Relaxed structures: Sr4PbSe5

One point defect at a time was put into Sr4PbSe5: Sr vacancy; Pb-on-Sr antisite. The perfect cell has 30 atoms. Its lattice was held, and the atoms relaxed.

Sr4PbSe5 (I4/m), relaxed in PBEsol:
{"group": "I4/m", "cell": {"a": 9.78, "c": 6.171}, "sites": [["Pb", "2a", 0, 0, 0], ["Se", "2b", 0, 0, 0.5], ["Se", "8h", 0.0998, 0.6999, 0], ["Sr", "8h", 0.1011, 0.701, 0.5]]}

Sr4PbSe5 (I4/m), relaxed in r2SCAN+SOC:
{"group": "I4/m", "cell": {"a": 9.902, "c": 6.246}, "sites": [["Pb", "2a", 0, 0, 0], ["Se", "2b", 0, 0, 0.5], ["Se", "8h", 0.0998, 0.3003, 0], ["Sr", "8h", 0.1013, 0.299, 0.5]]}

A neutral Sr vacancy in Sr4PbSe5 (I4/m), 30-atom cell, relaxed in HSE06:
29
Lattice="-9.8954 0 0 0 -9.8954 0 -4.9477 4.9477 9.3661" pbc="T T T"
Pb -9.713 -9.62 0
Se -2.517 -9.071 0
Se -9.014 -6.985 0
Sr -2.074 -5.949 0
Se -4.979 -4.85 0
Sr -7.965 -4.008 0
Se -1.015 -3.058 0
Sr -3.896 -1.973 0
Se -7.243 -0.987 0
Se -9.871 0.01 2.847
Pb -5.011 -5.079 2.952
Sr -8.853 -6.933 3.137
Se -2 -5.952 3.123
Se -7.897 -3.972 3.108
Sr -10.916 -2.973 3.056
Se -3.981 -1.937 3.091
Sr -6.906 -0.958 3.125
Sr -3.003 1.02 3.138
Se -5.912 -7.87 3.237
Se -10.86 -2.922 6.129
Sr -11.854 -5.905 6.241
Sr -7.951 -3.927 6.228
Sr -3.906 -1.985 6.229
Se -6.948 -1.004 6.243
Se -12.844 0.976 6.258
Sr -5.968 1.975 6.31
Se -8.929 3.011 6.275
Pb -9.959 -0.131 6.414
Se -4.923 -4.938 6.519

A neutral Sr vacancy in Sr4PbSe5 (I4/m), 30-atom cell, relaxed in PBEsol:
29
Lattice="-9.7801 0 0 0 -9.7801 0 -4.89 4.89 9.2566" pbc="T T T"
Pb -9.68 -9.68 0
Se -2.607 -8.906 0
Se -8.937 -6.914 0
Sr -2.043 -5.863 0
Se -4.888 -4.814 0
Sr -7.827 -4.016 0
Se -0.954 -2.89 0
Sr -3.931 -1.912 0
Se -7.034 -1.057 0
Pb -4.925 -4.979 3.007
Se -9.771 0.007 2.998
Sr -8.754 -6.852 3.073
Se -1.974 -5.863 3.089
Se -7.805 -3.918 3.084
Sr -10.779 -2.93 3.057
Se -3.932 -1.938 3.076
Sr -6.834 -0.948 3.069
Sr -2.961 1.01 3.086
Se -5.839 -7.782 3.156
Se -10.729 -2.892 6.101
Sr -11.724 -5.838 6.188
Sr -7.851 -3.88 6.171
Sr -3.864 -1.962 6.184
Se -6.864 -0.972 6.168
Pb -9.815 -0.089 6.249
Se -12.696 0.972 6.173
Sr -5.889 1.96 6.2
Se -8.823 2.953 6.181
Se -4.881 -4.883 6.259

A neutral Sr vacancy in Sr4PbSe5 (I4/m), 30-atom cell, relaxed in r2SCAN:
29
Lattice="-9.9008 0 0 0 -9.9008 0 -4.9504 4.9504 9.3738" pbc="T T T"
Pb -9.745 -9.679 0
Se -2.57 -9.046 0
Se -9.016 -6.995 0
Sr -2.067 -5.941 0
Se -4.971 -4.858 0
Sr -7.958 -4.025 0
Se -1.004 -3.009 0
Sr -3.936 -1.949 0
Se -7.188 -1.01 0
Se -9.879 0.005 2.887
Pb -5.011 -5.082 2.966
Sr -8.859 -6.937 3.133
Se -1.996 -5.95 3.126
Se -7.906 -3.972 3.113
Sr -10.923 -2.974 3.07
Se -3.978 -1.94 3.1
Sr -6.907 -0.962 3.121
Sr -3.004 1.022 3.134
Se -5.917 -7.88 3.225
Se -10.867 -2.929 6.149
Sr -7.955 -3.928 6.24
Sr -3.909 -1.986 6.241
Se -6.946 -1 6.248
Sr -11.858 -5.913 6.252
Se -12.856 0.978 6.261
Sr -5.972 1.977 6.304
Se -8.928 3.01 6.273
Pb -9.961 -0.132 6.408
Se -4.929 -4.945 6.486

A neutral Sr vacancy in Sr4PbSe5 (I4/m), 30-atom cell, relaxed in r2SCAN+SOC:
29
Lattice="-9.9019 0 0 0 -9.9019 0 -4.9509 4.9509 9.3689" pbc="T T T"
Pb -9.732 -9.646 0
Se -2.562 -9.049 0
Se -9.012 -6.985 0
Sr -2.073 -5.949 0
Se -4.98 -4.867 0
Sr -7.965 -4.011 0
Se -1.015 -3.038 0
Sr -3.931 -1.953 0
Se -7.182 -1.004 0
Se -9.875 0.007 2.87
Pb -5.022 -5.106 2.951
Sr -8.863 -6.935 3.138
Se -1.994 -5.952 3.128
Se -7.91 -3.972 3.111
Sr -10.929 -2.973 3.061
Se -3.974 -1.928 3.098
Sr -6.905 -0.967 3.118
Sr -2.999 1.023 3.132
Se -5.917 -7.877 3.222
Se -10.868 -2.926 6.147
Sr -7.95 -3.928 6.237
Sr -3.912 -1.984 6.231
Se -6.945 -1.002 6.241
Sr -11.856 -5.918 6.251
Se -12.861 0.979 6.258
Sr -5.978 1.978 6.308
Se -8.925 3.023 6.271
Pb -9.973 -0.155 6.418
Se -4.924 -4.944 6.499

A neutral Pb-on-Sr antisite in Sr4PbSe5 (I4/m), 30-atom cell, relaxed in HSE06:
30
Lattice="-9.8954 0 0 0 -9.8954 0 -4.9477 4.9477 9.3661" pbc="T T T"
Se -2.969 -8.907 0
Pb -5.948 -7.915 0
Se -8.9 -6.93 0
Sr -2.007 -5.949 0
Se -4.95 -4.948 0
Sr -7.902 -3.967 0
Se -0.984 -2.965 0
Sr -3.951 -1.972 0
Se -6.933 -0.985 0
Pb -9.894 -0.007 0
Se -5.933 -7.913 3.117
Sr -8.887 -6.939 3.114
Se -1.98 -5.933 3.121
Pb -4.949 -4.947 3.121
Se -7.913 -3.961 3.122
Sr -10.895 -2.96 3.116
Se -3.962 -1.982 3.121
Sr -6.935 -0.995 3.118
Se -9.896 -0.001 3.121
Sr -2.965 1.005 3.117
Sr -11.882 -5.942 6.248
Se -4.948 -4.949 6.245
Sr -7.913 -3.943 6.249
Se -10.881 -2.965 6.249
Se -6.928 -0.986 6.245
Pb -9.896 0.001 6.245
Se -12.86 0.987 6.244
Se -8.91 2.965 6.245
Sr -3.939 -1.991 6.252
Sr -5.947 1.988 6.25

A neutral Pb-on-Sr antisite in Sr4PbSe5 (I4/m), 30-atom cell, relaxed in PBEsol:
30
Lattice="-9.7801 0 0 0 -9.7801 0 -4.89 4.89 9.2566" pbc="T T T"
Se -2.936 -8.804 0
Pb -5.878 -7.825 0
Se -8.8 -6.845 0
Sr -1.985 -5.881 0
Se -4.893 -4.89 0
Sr -7.81 -3.922 0
Se -0.975 -2.936 0
Sr -3.905 -1.95 0
Se -6.85 -0.98 0
Pb -0.001 -0.008 0
Se -5.865 -7.822 3.084
Sr -8.783 -6.858 3.078
Se -1.953 -5.866 3.085
Pb -4.89 -4.887 3.086
Se -7.824 -3.913 3.086
Sr -10.768 -2.924 3.079
Se -3.914 -1.954 3.084
Sr -6.854 -0.983 3.081
Se -9.78 -0.001 3.084
Sr -2.93 0.994 3.081
Sr -11.744 -5.873 6.175
Se -4.89 -4.891 6.172
Sr -7.82 -3.896 6.176
Se -10.755 -2.932 6.173
Sr -3.893 -1.968 6.179
Se -6.843 -0.976 6.172
Pb -9.78 0.003 6.17
Se -12.714 0.977 6.171
Sr -5.877 1.966 6.178
Se -8.804 2.936 6.173

A neutral Pb-on-Sr antisite in Sr4PbSe5 (I4/m), 30-atom cell, relaxed in r2SCAN:
30
Lattice="-9.9008 0 0 0 -9.9008 0 -4.9504 4.9504 9.3738" pbc="T T T"
Se -2.971 -8.912 0
Pb -5.951 -7.918 0
Se -8.908 -6.931 0
Sr -2.008 -5.953 0
Se -4.953 -4.948 0
Sr -7.907 -3.969 0
Se -0.987 -2.971 0
Sr -3.952 -1.973 0
Se -6.934 -0.99 0
Pb -9.898 -0.008 0
Se -5.937 -7.92 3.123
Sr -8.892 -6.943 3.117
Se -1.977 -5.938 3.124
Pb -4.951 -4.949 3.124
Se -7.921 -3.962 3.125
Sr -10.901 -2.961 3.118
Se -3.963 -1.979 3.123
Sr -6.938 -0.995 3.12
Se -9.901 -0.001 3.124
Sr -2.967 1.006 3.12
Pb -9.902 0.001 6.25
Se -12.871 0.989 6.249
Sr -11.889 -5.946 6.254
Se -4.951 -4.951 6.25
Sr -7.917 -3.945 6.254
Se -10.888 -2.969 6.251
Sr -3.941 -1.992 6.257
Se -6.928 -0.987 6.25
Sr -5.95 1.989 6.256
Se -8.913 2.971 6.251

A neutral Pb-on-Sr antisite in Sr4PbSe5 (I4/m), 30-atom cell, relaxed in r2SCAN+SOC:
30
Lattice="-9.9019 0 0 0 -9.9019 0 -4.9509 4.9509 9.3689" pbc="T T T"
Se -2.971 -8.914 0
Pb -5.954 -7.921 0
Se -8.908 -6.93 0
Sr -2.011 -5.956 0
Se -4.953 -4.948 0
Sr -7.907 -3.97 0
Se -0.987 -2.974 0
Sr -3.952 -1.972 0
Se -6.934 -0.991 0
Pb 0.001 -0.008 0
Se -5.938 -7.921 3.122
Sr -8.89 -6.944 3.115
Se -1.975 -5.939 3.122
Pb -4.952 -4.95 3.121
Se -7.923 -3.962 3.123
Sr -10.903 -2.961 3.115
Se -3.963 -1.977 3.121
Sr -6.939 -0.996 3.118
Se -9.902 -0.001 3.122
Sr -2.966 1.008 3.118
Se -4.951 -4.952 6.247
Se -10.889 -2.97 6.247
Se -6.926 -0.988 6.247
Pb -9.903 0.001 6.248
Se -12.874 0.989 6.246
Se -8.914 2.973 6.248
Sr -11.89 -5.947 6.251
Sr -7.917 -3.943 6.251
Sr -3.94 -1.993 6.254
Sr -5.953 1.99 6.253
